Monoclinic ZrTiSeS5 from first principles

The starting structure is that of ZrS3 (P2_1/m), with 1/2 of the Zr replaced by Ti and 1/6 of the S replaced by Se in one ordered arrangement.

How was it computed?
The geometry is from PBE+D3(BJ) (GPAW, 550 eV cutoff) under symmetry constraints. Single-point runs followed with the hybrid HSE06 (VASP) and r2SCAN (VASP). Values from the machine-learned potential PET-OMAD-S+D3(BJ) follow a separate relaxation.

Computing times, on virtual CPUs of a shared server
Method | k-points | One run
PBE+D3(BJ) (GPAW) | 5×7×3 | 3.1 min on 4 CPUs
r2SCAN (VASP) | 5×7×3 | not given
HSE06 (VASP) | 3×4×2 | not given
PET-OMAD-S+D3(BJ) | n/a | under 1 s on 1 CPU
One run is the wall time to compute the 8-atom cell from scratch, at fixed geometry with those k-points, plus any analysis of its bands, orbitals and charges, which differs between methods.

The formation energy's elemental references include the S8 molecule. In PBE+D3(BJ), the valence edge lies off the points of symmetry and was only roughly located, which at times puts the hole mass 10% or more off.

Where are the atoms?
The crystal is monoclinic (Pm). Its primitive cell in POSCAR format:
ZrTiSeS5
1.0
4.9818 0 0.0558
0 3.5184 0
-1.046 0 8.9064
S Ti Se Zr
5 1 1 1
Direct
0.9112 0.5 0.1938
0.1113 0 0.8375
0.2371 0 0.4425
0.754 0.5 0.5446
0.5282 0 0.824
0.7184 0 0.3462
0.4646 0.5 0.1587
0.2751 0.5 0.6527

Zr has 8 S at 2.57 to 2.67 Å; Ti has 6 S at 2.48 to 2.64 and 2 Se at 2.66 Å.

What does the calculation predict?
Property | Method and value
Band gap (eV) | PBE+D3(BJ) gives 0.50, HSE06 gives 1.42, r2SCAN gives 0.74
Formation energy (eV/atom) | PBE+D3(BJ) gives −1.219, PET-OMAD-S+D3(BJ) gives −1.271
Volume per atom (Å³) | PBE+D3(BJ) gives 19.54, PET-OMAD-S+D3(BJ) gives 18.38
Bulk modulus (GPa) | PET-OMAD-S+D3(BJ) gives 50
Harmonic-mean hole mass (m_e) | PBE+D3(BJ) gives 0.62

In PBE+D3(BJ) the gap is indirect; the valence edge is mainly S p, Se p and Ti d.

What is known of its stability?
At 0 K, PET-OMAD-S+D3(BJ) finds no imaginary vibration in a supercell of 64 atoms.